Relaxed structures: ScAl3N4

The Sc and Al atoms of ScAl3N4 were arranged in different patterns on the sites that they share. All patterns used one cell of 16 atoms with 8 of these sites, and the atoms and the lattice relaxed.

ScAl3N4 (Cm), Cm order with 42% unlike pairs, relaxed in PBE (Quantum ESPRESSO):
{"group": "Cm", "cell": {"a": 11.657, "b": 3.227, "c": 5.631, "beta": 118.88}, "sites": [["Al", "2a", 0.0038, 0.5, 0.8332], ["Al", "2a", 0.2493, 0, 0.9128], ["Al", "2a", 0.4963, 0.5, 0.3329], ["N", "2a", 0.1817, 0, 0.5352], ["N", "2a", 0.1919, 0.5, 0.0065], ["N", "2a", 0.4429, 0, 0.1061], ["N", "2a", 0.4493, 0.5, 0.6187], ["Sc", "2a", 0.2448, 0.5, 0.4146]]}

ScAl3N4 (Cm), Cm order with 46% unlike pairs, relaxed in PBE (Quantum ESPRESSO):
{"group": "Cm", "cell": {"a": 10.14, "b": 6.491, "c": 7.57, "beta": 132.02}, "sites": [["Al", "2a", 0.3413, 0, 0.6772], ["Al", "2a", 0.4252, 0.5, 0.329], ["Al", "4b", 0.0882, 0.2571, 0.1639], ["Al", "4b", 0.1756, 0.2513, 0.8381], ["N", "2a", 0.0402, 0.5, 0.6894], ["N", "2a", 0.0438, 0, 0.6648], ["N", "2a", 0.1087, 0.5, 0.3191], ["N", "2a", 0.1227, 0, 0.3329], ["N", "4b", 0.2734, 0.2673, 0.1573], ["N", "4b", 0.3671, 0.2381, 0.8452], ["Sc", "2a", 0.3397, 0.5, 0.6687], ["Sc", "2a", 0.4103, 0, 0.3317]]}

ScAl3N4 (Pm), relaxed in PBE (Quantum ESPRESSO):
{"group": "Pm", "cell": {"a": 5.086, "b": 3.224, "c": 5.644, "beta": 90.3}, "sites": [["Al", "1a", 0.9912, 0, 0.3256], ["Al", "1b", 0.4938, 0.5, 0.1648], ["Al", "1b", 0.9895, 0.5, 0.8389], ["N", "1a", 0.0798, 0, 0.6636], ["N", "1a", 0.6154, 0, 0.3107], ["N", "1b", 0.114, 0.5, 0.1664], ["N", "1b", 0.6182, 0.5, 0.8545], ["Sc", "1a", 0.5012, 0, 0.6645]]}

ScAl3N4 (Cc), relaxed in PBE (Quantum ESPRESSO):
{"group": "Cc", "cell": {"a": 6.476, "b": 11.27, "c": 6.007, "beta": 122.48}, "sites": [["Al", "4a", 0.1348, 0.2079, 0.0107], ["Al", "4a", 0.3805, 0.0403, 0.4994], ["Al", "4a", 0.3813, 0.4578, 0.0136], ["N", "4a", 0.0682, 0.4703, 0.3754], ["N", "4a", 0.0733, 0.0408, 0.8956], ["N", "4a", 0.3181, 0.2968, 0.9071], ["N", "4a", 0.3392, 0.2038, 0.3964], ["Sc", "4a", 0.1249, 0.2959, 0.4988]]}
